Computed properties of HfMgTi2Sb2 (I4mm)

HfMgTi2Sb2 was derived from HfZrTi2Bi2 (I4mm) by replacing Zr by Mg, then replacing Bi by Sb.

Method
Structure relaxed by r2SCAN in the program VASP. Also run on that structure: revTPSS (VASP). Relaxed separately: PBEsol (VASP) and the machine-learned potential SevenNet-0.

Computing times, on virtual CPUs of a shared Intel Xeon server
Method | k-points | One run
r2SCAN (VASP) | 8×8×8 | not given
PBEsol (VASP) | 8×8×8 | not given
revTPSS (VASP) | 8×8×8 | not given
mTASK (VASP) | 8×8×8 | not given
HSE06 (VASP) | 5×5×5 | not given
HSEsol (VASP) | 5×5×5 | not given
SevenNet-0 | n/a | under 1 s on 1 CPU
PBEsol+DMFT (w2dynamics) | 8×8×8 | 5.9 min on 8 CPUs
One run is the wall time to compute the 6-atom cell from scratch, at fixed geometry with those k-points, plus any analysis of its bands, orbitals and charges, which differs between methods. DMFT's k-points and times are for primitive cells, which can have fewer atoms, and one run covers its bands and all the iterations of its loop.

The density of states is a broadened average over interpolated bands, and can be 20% or more from the value at the Fermi level itself. A review of the runs doubts the density of states, as the average over energy may be far from the value at the Fermi level itself, and can even change the other way.

Structure
The crystal is tetragonal (I4mm). Its primitive cell in POSCAR format:
HfMgTi2Sb2
1.0
-4.1974 0 0
0 4.1974 0
2.0987 -2.0987 -7.165
Ti Mg Hf Sb
2 1 1 2
Direct
0.8229 0.3229 0.6457
0.3229 0.8229 0.6457
0.6628 0.6628 0.3256
0.9725 0.9725 0.9449
0.4587 0.4587 0.9173
0.1804 0.1804 0.3609

Stability
At 0 K, PBEsol finds no imaginary vibration at the zone centre.

Properties
Formation energy (eV/atom): r2SCAN gives −0.457, PBEsol gives −0.423, SevenNet-0 gives −0.416
Volume per atom (Å³): r2SCAN gives 21.04, PBEsol gives 20.51, SevenNet-0 gives 21.04
Bulk modulus (GPa): r2SCAN gives 92, PBEsol gives 93, SevenNet-0 gives 72
Density of states at E_F (states/eV per atom): r2SCAN gives 0.81, PBEsol gives 0.90, revTPSS gives 0.88
Shear modulus (GPa): r2SCAN gives 37, PBEsol gives 29, SevenNet-0 gives 6
Debye temperature from elasticity (K): r2SCAN gives 275, PBEsol gives 242, SevenNet-0 gives 117
Highest phonon at Γ (cm⁻¹): PBEsol gives 259, SevenNet-0 gives 214

It has no band gap in r2SCAN, and the states at the Fermi level are mainly Ti d and Hf d. Dynamical mean-field theory (PBEsol+DMFT in w2dynamics; U = 3.7 eV and J = 0.57 eV on Ti d; a static U of 2 eV on Sb p) describes the paramagnet at 600 K. Such results depend on U and J, and some true Mott insulators stay metals. The paramagnet is a Fermi liquid. It has a mass enhancement of 1.3 and no large unscreened d moment.